Relaxed structures: SnSiO4

In SnSiO4, one Sn atom in 4 was replaced by Sb or Bi. All runs used one cell of 24 atoms, in which the atoms and the lattice relaxed.

Sb substituting for Sn in SnSiO4 (Cmmm), 1 in 4, relaxed in PBEsol (VASP):
{"group": "Immm", "cell": {"a": 6.327, "b": 6.469, "c": 11.877}, "sites": [["O", "4g", 0, 0.3257, 0], ["O", "4h", 0, 0.3234, 0.5], ["O", "8l", 0, 0.3228, 0.2489], ["O", "8m", 0.2193, 0, 0.3753], ["O", "8m", 0.2227, 0, 0.1269], ["Sb", "2a", 0, 0, 0], ["Si", "4j", 0, 0.5, 0.1267], ["Si", "4j", 0, 0.5, 0.3749], ["Sn", "2c", 0, 0, 0.5], ["Sn", "4i", 0, 0, 0.2507]]}

Bi substituting for Sn in SnSiO4 (Cmmm), 1 in 4, spin-polarized, relaxed in PBEsol (VASP):
{"group": "Immm", "cell": {"a": 6.347, "b": 6.515, "c": 11.977}, "sites": [["Bi", "2a", 0, 0, 0], ["O", "4g", 0, 0.3332, 0], ["O", "4h", 0, 0.3242, 0.5], ["O", "8l", 0, 0.3219, 0.2457], ["O", "8m", 0.2179, 0, 0.3758], ["O", "8m", 0.229, 0, 0.1333], ["Si", "4j", 0, 0.5, 0.1269], ["Si", "4j", 0, 0.5, 0.373], ["Sn", "2c", 0, 0, 0.5], ["Sn", "4i", 0, 0, 0.2521]]}
